Relaxed structures: NaAlSi

In NaAlSi, every Si atom was replaced by Ga or Ge. Each began in the structure of NaAlSi, and the atoms and the lattice relaxed within its symmetry.

NaAlGa (P4/nmm), relaxed in PBEsol:
{"group": "P4/nmm", "origin": 2, "cell": {"a": 4.063, "c": 7.724}, "sites": [["Al", "2a", 0.25, 0.75, 0], ["Ga", "2c", 0.25, 0.25, 0.775], ["Na", "2c", 0.25, 0.25, 0.3626]]}

NaAlGa (P4/nmm), relaxed in r2SCAN:
{"group": "P4/nmm", "origin": 2, "cell": {"a": 4.107, "c": 7.629}, "sites": [["Al", "2a", 0.25, 0.75, 0], ["Ga", "2c", 0.25, 0.25, 0.778], ["Na", "2c", 0.25, 0.25, 0.3597]]}

NaAlGe (P4/nmm), relaxed in PBEsol:
{"group": "P4/nmm", "origin": 2, "cell": {"a": 4.145, "c": 7.357}, "sites": [["Al", "2a", 0.25, 0.75, 0], ["Ge", "2c", 0.25, 0.25, 0.7849], ["Na", "2c", 0.25, 0.25, 0.3613]]}

NaAlGa (P4/nmm), held on the lattice of NaAlSi, relaxed in PBEsol:
{"group": "P4/nmm", "origin": 2, "cell": {"a": 4.106, "c": 7.302}, "sites": [["Al", "2a", 0.25, 0.75, 0], ["Ga", "2c", 0.25, 0.25, 0.7711], ["Na", "2c", 0.25, 0.25, 0.3593]]}

NaAlGa (P4/nmm), held on the lattice of NaAlSi, relaxed in r2SCAN:
{"group": "P4/nmm", "origin": 2, "cell": {"a": 4.112, "c": 7.318}, "sites": [["Al", "2a", 0.25, 0.75, 0], ["Ga", "2c", 0.25, 0.25, 0.7738], ["Na", "2c", 0.25, 0.25, 0.3588]]}
